Relaxed structures: RbCrS2O8

In RbCrS2O8, every S atom was replaced by Se or Te. Each began in the structure of RbCrS2O8, and the atoms and the lattice relaxed within its symmetry.

RbCrS2O8 (P-3), spin-polarized, relaxed in r2SCAN (VASP):
{"group": "P-3", "cell": {"a": 4.796, "c": 8.327}, "sites": [["Cr", "1b", 0, 0, 0.5], ["O", "2d", "1/3", "2/3", 0.1256], ["O", "6g", 0.0635, 0.3572, 0.3586], ["Rb", "1a", 0, 0, 0], ["S", "2d", "1/3", "2/3", 0.2992]]}

RbCrSe2O8 (P-3), spin-polarized, relaxed in r2SCAN (VASP):
{"group": "P-3", "cell": {"a": 4.963, "c": 8.56}, "sites": [["Cr", "1b", 0, 0, 0.5], ["O", "2d", "1/3", "2/3", 0.1107], ["O", "6g", 0.0317, 0.3331, 0.3618], ["Rb", "1a", 0, 0, 0], ["Se", "2d", "1/3", "2/3", 0.3006]]}

RbCrTe2O8 (P-3), spin-polarized, relaxed in r2SCAN (VASP):
{"group": "P-3", "cell": {"a": 5.156, "c": 8.772}, "sites": [["Cr", "1b", 0, 0, 0.5], ["O", "2d", "1/3", "2/3", 0.1], ["O", "6g", 0.0095, 0.3117, 0.367], ["Rb", "1a", 0, 0, 0], ["Te", "2d", "1/3", "2/3", 0.3049]]}

RbCrSe2O8 (P-3), held on the lattice of RbCrS2O8, spin-polarized, relaxed in r2SCAN (VASP):
{"group": "P-3", "cell": {"a": 4.796, "c": 8.326}, "sites": [["Cr", "1b", 0, 0, 0.5], ["O", "2d", "1/3", "2/3", 0.0976], ["O", "6g", 0.0135, 0.3304, 0.3562], ["Rb", "1a", 0, 0, 0], ["Se", "2d", "1/3", "2/3", 0.2922]]}
